Relaxed structures: GeSi2

Hydrostatic pressure was applied to GeSi2. The atoms and the lattice relaxed at each pressure.

GeSi2 (P-3m1), relaxed in r2SCAN (VASP):
{"group": "P-3m1", "cell": {"a": 3.896, "c": 9.532}, "sites": [["Ge", "2d", "1/3", "2/3", 0.2079], ["Si", "2c", 0, 0, 0.1229], ["Si", "2d", "1/3", "2/3", 0.4603]]}

GeSi2 (P-3m1), relaxed in MS1 (VASP):
{"group": "P-3m1", "cell": {"a": 3.891, "c": 9.557}, "sites": [["Ge", "2d", "1/3", "2/3", 0.21], ["Si", "2c", 0, 0, 0.1234], ["Si", "2d", "1/3", "2/3", 0.4605]]}

GeSi2 (P-3m1), at 0.5 GPa, relaxed in r2SCAN (VASP):
{"group": "P-3m1", "cell": {"a": 3.889, "c": 9.515}, "sites": [["Ge", "2d", "1/3", "2/3", 0.208], ["Si", "2c", 0, 0, 0.1229], ["Si", "2d", "1/3", "2/3", 0.4603]]}

GeSi2 (P-3m1), at 0.5 GPa, relaxed in PBEsol (VASP):
{"group": "P-3m1", "cell": {"a": 3.886, "c": 9.505}, "sites": [["Ge", "2d", "1/3", "2/3", 0.208], ["Si", "2c", 0, 0, 0.123], ["Si", "2d", "1/3", "2/3", 0.4603]]}

GeSi2 (P-3m1), at 1 GPa, relaxed in r2SCAN (VASP):
{"group": "P-3m1", "cell": {"a": 3.882, "c": 9.498}, "sites": [["Ge", "2d", "1/3", "2/3", 0.208], ["Si", "2c", 0, 0, 0.1229], ["Si", "2d", "1/3", "2/3", 0.4603]]}

GeSi2 (P-3m1), at 1 GPa, relaxed in PBEsol (VASP):
{"group": "P-3m1", "cell": {"a": 3.878, "c": 9.487}, "sites": [["Ge", "2d", "1/3", "2/3", 0.2081], ["Si", "2c", 0, 0, 0.123], ["Si", "2d", "1/3", "2/3", 0.4603]]}

GeSi2 (P-3m1), at 1.5 GPa, relaxed in r2SCAN (VASP):
{"group": "P-3m1", "cell": {"a": 3.875, "c": 9.481}, "sites": [["Ge", "2d", "1/3", "2/3", 0.2081], ["Si", "2c", 0, 0, 0.1229], ["Si", "2d", "1/3", "2/3", 0.4604]]}

GeSi2 (P-3m1), at 1.5 GPa, relaxed in PBEsol (VASP):
{"group": "P-3m1", "cell": {"a": 3.871, "c": 9.469}, "sites": [["Ge", "2d", "1/3", "2/3", 0.2081], ["Si", "2c", 0, 0, 0.123], ["Si", "2d", "1/3", "2/3", 0.4604]]}

GeSi2 (P-3m1), at 2 GPa, relaxed in r2SCAN (VASP):
{"group": "P-3m1", "cell": {"a": 3.868, "c": 9.464}, "sites": [["Ge", "2d", "1/3", "2/3", 0.2081], ["Si", "2c", 0, 0, 0.123], ["Si", "2d", "1/3", "2/3", 0.4604]]}

GeSi2 (P-3m1), at 2 GPa, relaxed in PBEsol (VASP):
{"group": "P-3m1", "cell": {"a": 3.865, "c": 9.452}, "sites": [["Ge", "2d", "1/3", "2/3", 0.2081], ["Si", "2c", 0, 0, 0.1231], ["Si", "2d", "1/3", "2/3", 0.4604]]}
